Relaxed structures: Ti2AlC

In Ti2AlC, one Al atom in 8 was replaced by Li, Fe or Au. All runs used one cell of 32 atoms, in which the atoms and the lattice relaxed.

Ti2AlC (P63/mmc), relaxed in r2SCAN+rVV10:
{"group": "P6_3/mmc", "cell": {"a": 3.049, "c": 13.692}, "sites": [["Al", "2c", "1/3", "2/3", 0.25], ["C", "2a", 0, 0, 0], ["Ti", "4f", "1/3", "2/3", 0.5837]]}

Li substituting for Al in Ti2AlC (P63/mmc), 1 in 8, relaxed in r2SCAN:
{"group": "P-6m2", "cell": {"a": 6.11, "c": 13.81}, "sites": [["Al", "1f", "2/3", "1/3", 0.5], ["Al", "3j", 0.0022, 0.5011, 0], ["Al", "3k", 0.1664, 0.3328, 0.5], ["C", "2h", "1/3", "2/3", 0.252], ["C", "6n", 0.3333, 0.1666, 0.251], ["Li", "1a", 0, 0, 0], ["Ti", "2g", 0, 0, 0.3345], ["Ti", "2i", "2/3", "1/3", 0.1672], ["Ti", "6n", 0.1682, 0.3363, 0.1696], ["Ti", "6n", 0.501, 0.0019, 0.3347]]}

Li substituting for Al in Ti2AlC (P63/mmc), 1 in 8, relaxed in PBEsol:
{"group": "P-6m2", "cell": {"a": 6.074, "c": 13.722}, "sites": [["Al", "1f", "2/3", "1/3", 0.5], ["Al", "3j", 0.0006, 0.5003, 0], ["Al", "3k", 0.1664, 0.3328, 0.5], ["C", "2h", "1/3", "2/3", 0.2522], ["C", "6n", 0.3332, 0.1666, 0.2508], ["Li", "1a", 0, 0, 0], ["Ti", "2g", 0, 0, 0.3342], ["Ti", "2i", "2/3", "1/3", 0.1672], ["Ti", "6n", 0.1684, 0.3368, 0.1695], ["Ti", "6n", 0.5009, 0.0019, 0.3344]]}

Li substituting for Al in Ti2AlC (P63/mmc), 1 in 8, relaxed in r2SCAN+rVV10:
{"group": "P-6m2", "cell": {"a": 6.099, "c": 13.784}, "sites": [["Al", "1f", "2/3", "1/3", 0.5], ["Al", "3j", 0.002, 0.501, 0], ["Al", "3k", 0.1664, 0.3329, 0.5], ["C", "2h", "1/3", "2/3", 0.2519], ["C", "6n", 0.3333, 0.1666, 0.251], ["Li", "1a", 0, 0, 0], ["Ti", "2g", 0, 0, 0.3346], ["Ti", "2i", "2/3", "1/3", 0.167], ["Ti", "6n", 0.1681, 0.3362, 0.1693], ["Ti", "6n", 0.5009, 0.0018, 0.3348]]}

Li substituting for Al in Ti2AlC (P63/mmc), 1 in 8, relaxed in HSE06:
{"group": "P-6m2", "cell": {"a": 6.083, "c": 13.769}, "sites": [["Al", "1f", "2/3", "1/3", 0.5], ["Al", "3j", 0.0017, 0.5008, 0], ["Al", "3k", 0.1665, 0.3329, 0.5], ["C", "2h", "1/3", "2/3", 0.2518], ["C", "6n", 0.3331, 0.1666, 0.2512], ["Li", "1a", 0, 0, 0], ["Ti", "2g", 0, 0, 0.3343], ["Ti", "2i", "2/3", "1/3", 0.1678], ["Ti", "6n", 0.1678, 0.3356, 0.1699], ["Ti", "6n", 0.501, 0.002, 0.3343]]}

Fe substituting for Al in Ti2AlC (P63/mmc), 1 in 8, spin-polarized, relaxed in r2SCAN:
{"group": "P-6m2", "cell": {"a": 6.096, "c": 13.703}, "sites": [["Al", "1f", "2/3", "1/3", 0.5], ["Al", "3j", 0.5012, 0.0024, 0], ["Al", "3k", 0.1667, 0.3335, 0.5], ["C", "2h", "1/3", "2/3", 0.2495], ["C", "6n", 0.333, 0.1665, 0.2496], ["Fe", "1a", 0, 0, 0], ["Ti", "2g", 0, 0, 0.3337], ["Ti", "2i", "2/3", "1/3", 0.1653], ["Ti", "6n", 0.0001, 0.5, 0.3332], ["Ti", "6n", 0.1662, 0.3324, 0.1651]]}

Fe substituting for Al in Ti2AlC (P63/mmc), 1 in 8, spin-polarized, relaxed in PBEsol:
{"group": "P-6m2", "cell": {"a": 6.05, "c": 13.624}, "sites": [["Al", "1f", "2/3", "1/3", 0.5], ["Al", "3j", 0.5028, 0.0056, 0], ["Al", "3k", 0.1669, 0.3337, 0.5], ["C", "2h", "1/3", "2/3", 0.2484], ["C", "6n", 0.3327, 0.1664, 0.2497], ["Fe", "1a", 0, 0, 0], ["Ti", "2g", 0, 0, 0.3338], ["Ti", "2i", "2/3", "1/3", 0.1655], ["Ti", "6n", 0.0007, 0.5004, 0.3327], ["Ti", "6n", 0.165, 0.3301, 0.1644]]}

Fe substituting for Al in Ti2AlC (P63/mmc), 1 in 8, spin-polarized, relaxed in r2SCAN+rVV10:
{"group": "P-6m2", "cell": {"a": 6.084, "c": 13.676}, "sites": [["Al", "1f", "2/3", "1/3", 0.5], ["Al", "3j", 0.5013, 0.0027, 0], ["Al", "3k", 0.1667, 0.3335, 0.5], ["C", "2h", "1/3", "2/3", 0.2494], ["C", "6n", 0.333, 0.1665, 0.2496], ["Fe", "1a", 0, 0, 0], ["Ti", "2g", 0, 0, 0.3338], ["Ti", "2i", "2/3", "1/3", 0.1651], ["Ti", "6n", 0.0001, 0.5, 0.3334], ["Ti", "6n", 0.1662, 0.3323, 0.1648]]}

Fe substituting for Al in Ti2AlC (P63/mmc), 1 in 8, spin-polarized, relaxed in HSE06:
{"group": "P-6m2", "cell": {"a": 6.074, "c": 13.698}, "sites": [["Al", "1f", "2/3", "1/3", 0.5], ["Al", "3j", 0.0014, 0.5007, 0], ["Al", "3k", 0.1667, 0.3334, 0.5], ["C", "2h", "1/3", "2/3", 0.2495], ["C", "6n", 0.3334, 0.1667, 0.2506], ["Fe", "1a", 0, 0, 0], ["Ti", "2g", 0, 0, 0.3339], ["Ti", "2i", "2/3", "1/3", 0.167], ["Ti", "6n", 0.0003, 0.5001, 0.3332], ["Ti", "6n", 0.1652, 0.3303, 0.1664]]}

Au substituting for Al in Ti2AlC (P63/mmc), 1 in 8, relaxed in r2SCAN:
{"group": "P-6m2", "cell": {"a": 6.101, "c": 13.768}, "sites": [["Al", "1f", "2/3", "1/3", 0.5], ["Al", "3j", 0.5055, 0.011, 0], ["Al", "3k", 0.1666, 0.3332, 0.5], ["Au", "1a", 0, 0, 0], ["C", "2h", "1/3", "2/3", 0.2505], ["C", "6n", 0.3328, 0.1664, 0.2504], ["Ti", "2g", 0, 0, 0.3344], ["Ti", "2i", "2/3", "1/3", 0.1679], ["Ti", "6n", 0.1664, 0.3329, 0.1672], ["Ti", "6n", 0.5001, 0.0002, 0.3341]]}

Au substituting for Al in Ti2AlC (P63/mmc), 1 in 8, relaxed in PBEsol:
{"group": "P-6m2", "cell": {"a": 6.064, "c": 13.692}, "sites": [["Al", "1f", "2/3", "1/3", 0.5], ["Al", "3j", 0.5052, 0.0104, 0], ["Al", "3k", 0.1666, 0.3331, 0.5], ["Au", "1a", 0, 0, 0], ["C", "2h", "1/3", "2/3", 0.2506], ["C", "6n", 0.3328, 0.1664, 0.2505], ["Ti", "2g", 0, 0, 0.3343], ["Ti", "2i", "2/3", "1/3", 0.168], ["Ti", "6n", 0.1664, 0.3327, 0.1674], ["Ti", "6n", 0.5001, 0.0001, 0.3339]]}

Au substituting for Al in Ti2AlC (P63/mmc), 1 in 8, relaxed in r2SCAN+rVV10:
{"group": "P-6m2", "cell": {"a": 6.089, "c": 13.739}, "sites": [["Al", "1f", "2/3", "1/3", 0.5], ["Al", "3j", 0.5054, 0.0108, 0], ["Al", "3k", 0.1666, 0.3332, 0.5], ["Au", "1a", 0, 0, 0], ["C", "2h", "1/3", "2/3", 0.2504], ["C", "6n", 0.3328, 0.1664, 0.2503], ["Ti", "2g", 0, 0, 0.3345], ["Ti", "2i", "2/3", "1/3", 0.1676], ["Ti", "6n", 0.1664, 0.3329, 0.1669], ["Ti", "6n", 0.5001, 0.0002, 0.3342]]}

Au substituting for Al in Ti2AlC (P63/mmc), 1 in 8, relaxed in HSE06:
{"group": "P-6m2", "cell": {"a": 6.076, "c": 13.731}, "sites": [["Al", "1f", "2/3", "1/3", 0.5], ["Al", "3j", 0.5057, 0.0114, 0], ["Al", "3k", 0.1665, 0.333, 0.5], ["Au", "1a", 0, 0, 0], ["C", "2h", "1/3", "2/3", 0.2509], ["C", "6n", 0.3329, 0.1665, 0.2506], ["Ti", "2g", 0, 0, 0.3342], ["Ti", "2i", "2/3", "1/3", 0.1684], ["Ti", "6n", 0.1665, 0.333, 0.168], ["Ti", "6n", 0.5002, 0.0004, 0.3339]]}
